Cu2Tl2STe3 (C2)

Cu2Tl2STe3 was modelled from Cu2In2STe3 (C2) by replacing In by Tl.

Structure relaxed by r2SCAN in our DFT code. Relaxed separately: PBEsol (our DFT code) and the machine-learned potential MACE-MPA-0.

Computing times, on virtual CPUs of a shared AMD EPYC server
Method | k-points | One run
r2SCAN (our DFT code) | 7×7×7 | 3.9 min on 1 CPU
PBEsol (our DFT code) | 7×7×7 | 2.2 min on 1 CPU
mBEEF (VASP) | 7×7×7 | not given
HSE06 (our DFT code) | 7×7×7 | 92 s on 12 CPUs
MACE-MPA-0 | n/a | under 1 s on 1 CPU
One run is the wall time to compute the 8-atom cell from scratch, at fixed geometry with those k-points, plus any analysis of its bands, orbitals and charges, which differs between methods.

The formation energy's elemental references include the S8 molecule. The density of states is a broadened average over interpolated bands, and can be 20% or more from the value at the Fermi level itself.

{"space_group": "C2 (No. 5)", "abc_angstrom": [13.706, 6.148, 6.143], "angles": [90, 116.45, 90], "sites": [["S", "2b", 0, 0.8117, 0.5], ["Cu", "4c", 0.1127, 0.0021, 0.3916], ["Tl", "4c", 0.3785, 0.0429, 0.1397], ["Te", "2a", 0, 0.2274, 0], ["Te", "4c", 0.2488, 0.2744, 0.6955]]}

Formation energy (eV/atom): r2SCAN gives −0.204, PBEsol gives −0.111, MACE-MPA-0 gives −0.183
Volume per atom (Å³): r2SCAN gives 28.96, PBEsol gives 28.19, MACE-MPA-0 gives 29.74
Bulk modulus (GPa): MACE-MPA-0 gives 39
Density of states at E_F (states/eV per atom): r2SCAN gives 0.09, PBEsol gives 0.13
Highest phonon at Γ (cm⁻¹): r2SCAN gives 284, PBEsol gives 305, MACE-MPA-0 gives 243

It has no band gap in r2SCAN, and the states at the Fermi level are mainly Te p and Cu d. r2SCAN+D3(BJ)-ATM in our DFT code has no result, as its electronic state failed the program's own checks.

At 0 K, r2SCAN finds no imaginary vibration at the zone centre.